Relaxed structures: Hf5ZrN6

Hydrostatic pressure was applied to Hf5ZrN6. The atoms and the lattice relaxed at each pressure.

Hf5ZrN6 (P-6m2), relaxed in LAK (VASP):
{"group": "P-6m2", "cell": {"a": 3.167, "c": 16.42}, "sites": [["Hf", "1c", "1/3", "2/3", 0], ["Hf", "2g", 0, 0, 0.1661], ["Hf", "2h", "1/3", "2/3", 0.3322], ["N", "2i", "2/3", "1/3", 0.083], ["N", "2i", "2/3", "1/3", 0.2488], ["N", "2i", "2/3", "1/3", 0.4139], ["Zr", "1b", 0, 0, 0.5]]}

Hf5ZrN6 (P-6m2), relaxed in AM05 (SIESTA):
{"group": "P-6m2", "cell": {"a": 3.132, "c": 16.224}, "sites": [["Hf", "1c", "1/3", "2/3", 0], ["Hf", "2g", 0, 0, 0.1663], ["Hf", "2h", "1/3", "2/3", 0.3326], ["N", "2i", "2/3", "1/3", 0.0831], ["N", "2i", "2/3", "1/3", 0.2491], ["N", "2i", "2/3", "1/3", 0.4148], ["Zr", "1b", 0, 0, 0.5]]}

Hf5ZrN6 (P-6m2), at 4 GPa, relaxed in r2SCAN (VASP):
{"group": "P-6m2", "cell": {"a": 3.127, "c": 16.211}, "sites": [["Hf", "1c", "1/3", "2/3", 0], ["Hf", "2g", 0, 0, 0.1662], ["Hf", "2h", "1/3", "2/3", 0.3323], ["N", "2i", "2/3", "1/3", 0.083], ["N", "2i", "2/3", "1/3", 0.249], ["N", "2i", "2/3", "1/3", 0.4142], ["Zr", "1b", 0, 0, 0.5]]}

Hf5ZrN6 (P-6m2), at 4 GPa, relaxed in PBEsol (GPAW):
{"group": "P-6m2", "cell": {"a": 3.121, "c": 16.147}, "sites": [["Hf", "1c", "1/3", "2/3", 0], ["Hf", "2g", 0, 0, 0.1665], ["Hf", "2h", "1/3", "2/3", 0.333], ["N", "2i", "2/3", "1/3", 0.0832], ["N", "2i", "2/3", "1/3", 0.2495], ["N", "2i", "2/3", "1/3", 0.4156], ["Zr", "1b", 0, 0, 0.5]]}

Hf5ZrN6 (P-6m2), at 4 GPa, relaxed in AM05 (SIESTA):
{"group": "P-6m2", "cell": {"a": 3.118, "c": 16.149}, "sites": [["Hf", "1c", "1/3", "2/3", 0], ["Hf", "2g", 0, 0, 0.1663], ["Hf", "2h", "1/3", "2/3", 0.3326], ["N", "2i", "2/3", "1/3", 0.0831], ["N", "2i", "2/3", "1/3", 0.2491], ["N", "2i", "2/3", "1/3", 0.4148], ["Zr", "1b", 0, 0, 0.5]]}

Hf5ZrN6 (P-6m2), at 8 GPa, relaxed in r2SCAN (VASP):
{"group": "P-6m2", "cell": {"a": 3.114, "c": 16.141}, "sites": [["Hf", "1c", "1/3", "2/3", 0], ["Hf", "2g", 0, 0, 0.1662], ["Hf", "2h", "1/3", "2/3", 0.3323], ["N", "2i", "2/3", "1/3", 0.083], ["N", "2i", "2/3", "1/3", 0.249], ["N", "2i", "2/3", "1/3", 0.4143], ["Zr", "1b", 0, 0, 0.5]]}

Hf5ZrN6 (P-6m2), at 8 GPa, relaxed in PBEsol (GPAW):
{"group": "P-6m2", "cell": {"a": 3.107, "c": 16.078}, "sites": [["Hf", "1c", "1/3", "2/3", 0], ["Hf", "2g", 0, 0, 0.1665], ["Hf", "2h", "1/3", "2/3", 0.333], ["N", "2i", "2/3", "1/3", 0.0832], ["N", "2i", "2/3", "1/3", 0.2495], ["N", "2i", "2/3", "1/3", 0.4156], ["Zr", "1b", 0, 0, 0.5]]}

Hf5ZrN6 (P-6m2), at 8 GPa, relaxed in AM05 (SIESTA):
{"group": "P-6m2", "cell": {"a": 3.103, "c": 16.077}, "sites": [["Hf", "1c", "1/3", "2/3", 0], ["Hf", "2g", 0, 0, 0.1663], ["Hf", "2h", "1/3", "2/3", 0.3326], ["N", "2i", "2/3", "1/3", 0.0831], ["N", "2i", "2/3", "1/3", 0.2492], ["N", "2i", "2/3", "1/3", 0.4148], ["Zr", "1b", 0, 0, 0.5]]}

Hf5ZrN6 (P-6m2), at 16 GPa, relaxed in r2SCAN (VASP):
{"group": "P-6m2", "cell": {"a": 3.089, "c": 16.011}, "sites": [["Hf", "1c", "1/3", "2/3", 0], ["Hf", "2g", 0, 0, 0.1661], ["Hf", "2h", "1/3", "2/3", 0.3323], ["N", "2i", "2/3", "1/3", 0.083], ["N", "2i", "2/3", "1/3", 0.249], ["N", "2i", "2/3", "1/3", 0.4144], ["Zr", "1b", 0, 0, 0.5]]}

Hf5ZrN6 (P-6m2), at 16 GPa, relaxed in PBEsol (GPAW):
{"group": "P-6m2", "cell": {"a": 3.082, "c": 15.953}, "sites": [["Hf", "1c", "1/3", "2/3", 0], ["Hf", "2g", 0, 0, 0.1665], ["Hf", "2h", "1/3", "2/3", 0.333], ["N", "2i", "2/3", "1/3", 0.0832], ["N", "2i", "2/3", "1/3", 0.2495], ["N", "2i", "2/3", "1/3", 0.4157], ["Zr", "1b", 0, 0, 0.5]]}

Hf5ZrN6 (P-6m2), at 16 GPa, relaxed in LAK (VASP):
{"group": "P-6m2", "cell": {"a": 3.111, "c": 16.128}, "sites": [["Hf", "1c", "1/3", "2/3", 0], ["Hf", "2g", 0, 0, 0.1661], ["Hf", "2h", "1/3", "2/3", 0.3322], ["N", "2i", "2/3", "1/3", 0.083], ["N", "2i", "2/3", "1/3", 0.2489], ["N", "2i", "2/3", "1/3", 0.4141], ["Zr", "1b", 0, 0, 0.5]]}

Hf5ZrN6 (P-6m2), at 16 GPa, relaxed in AM05 (SIESTA):
{"group": "P-6m2", "cell": {"a": 3.078, "c": 15.95}, "sites": [["Hf", "1c", "1/3", "2/3", 0], ["Hf", "2g", 0, 0, 0.1663], ["Hf", "2h", "1/3", "2/3", 0.3326], ["N", "2i", "2/3", "1/3", 0.0831], ["N", "2i", "2/3", "1/3", 0.2491], ["N", "2i", "2/3", "1/3", 0.4148], ["Zr", "1b", 0, 0, 0.5]]}
